Relaxed structures: AlSbO4

Hydrostatic pressure was applied to AlSbO4. The atoms and the lattice relaxed at each pressure.

AlSbO4 (P3121), at 1.5 GPa, relaxed in PBE (VASP):
{"group": "P3_121", "cell": {"a": 5.188, "c": 11.865}, "sites": [["Al", "3a", 0, 0.4469, "2/3"], ["O", "6c", 0.076, 0.6817, 0.7851], ["O", "6c", 0.0976, 0.7005, 0.293], ["Sb", "3b", 0, 0.4449, "1/6"]]}

AlSbO4 (P3121), at 3 GPa, relaxed in PBE (VASP):
{"group": "P3_121", "cell": {"a": 5.073, "c": 11.762}, "sites": [["Al", "3a", 0, 0.4395, "2/3"], ["O", "6c", 0.0597, 0.6723, 0.7871], ["O", "6c", 0.0815, 0.6926, 0.2953], ["Sb", "3b", 0, 0.4382, "1/6"]]}

AlSbO4 (P3121), at 6 GPa, relaxed in PBE (VASP):
{"group": "P3_121", "cell": {"a": 4.885, "c": 11.605}, "sites": [["Al", "3a", 0, 0.4272, "2/3"], ["O", "6c", 0.033, 0.6586, 0.7889], ["O", "6c", 0.0536, 0.6819, 0.2977], ["Sb", "3b", 0, 0.4279, "1/6"]]}
